Crystal record: Al5As4Bi (I-4)

Al5As4Bi was built from Al5As4Sb (I-4; itself made from AlAs by substitution) by replacing Sb by Bi.

Method
The geometry is from HSE06 (VASP, 450 eV cutoff) under symmetry constraints. Values from r2SCAN (VASP), the machine-learned potential PET-OMAD-S and r2SCAN+D3(BJ) (GPAW) follow a separate relaxation.

Computing times, on virtual CPUs of a shared Intel Xeon server
Method | k-points | One run
HSE06 (VASP) | 2×2×2 | not given
r2SCAN (VASP) | 5×5×5 | not given
r2SCAN+D3(BJ) (GPAW) | 5×5×5 | 5.2 min on 4 CPUs
DD-r2SCANH (VASP) | 3×3×3 | not given
G0W0@r2SCAN (VASP) | 4×4×4 | not given
QSGW (VASP) | 2×2×2 | not given
PET-OMAD-S | n/a | under 1 s on 1 CPU
One run is the wall time to compute the 10-atom cell from scratch, at fixed geometry with those k-points, plus any analysis of its bands, orbitals and charges, which differs between methods. One run of DD-r2SCANH (VASP) leaves out the run for its permittivity. Semilocal runs correct the energies, forces and stresses of HSE06 (VASP) for a coarse k-mesh, and a single run's time leaves them out.

Spin-orbit coupling is left out of the properties listed below, though the crystal holds Bi. The HSE06 k-mesh is coarse, which can put its gap about 0.1 eV off.

Structure
The crystal is tetragonal, I-4 (No. 82), with a = 9.169 Å, c = 5.802 Å. Its sites are Al 2a (0, 0, 0), 8g (0.393, 0.212, 0.022); As 8g (0.195, 0.100, 0.251); Bi 2c (0, 1/2, 1/4).

Properties
Property | HSE06 | r2SCAN | PET-OMAD-S | r2SCAN+D3(BJ)
Band gap (eV) | 1.87 | 1.57 | n/a | 1.57
Formation energy (eV/atom) | −0.494 | −0.480 | −0.297 | −0.454
Volume per atom (Å³) | 24.39 | 24.43 | 24.40 | 24.18
Bulk modulus (GPa) | 69 | 69 | 61 | n/a
Harmonic-mean hole mass (m_e) | n/a | 0.23 | n/a | n/a
Shear modulus (GPa) | 40 | 41 | 33 | n/a
Debye temperature from elasticity (K) | 346 | 348 | 312 | n/a
Highest TO phonon at Γ (cm⁻¹) | n/a | n/a | 339 | n/a

In HSE06 the gap is indirect; the valence edge is mainly As p and Bi p; the conduction edge is mainly Al p and As s. QSGW tends to overestimate gaps. The self-consistent QSGW in the program VASP gives a band gap of 2.01 eV.

Stability
At 0 K, PBEsol in the program GPAW finds no imaginary vibration at the zone centre.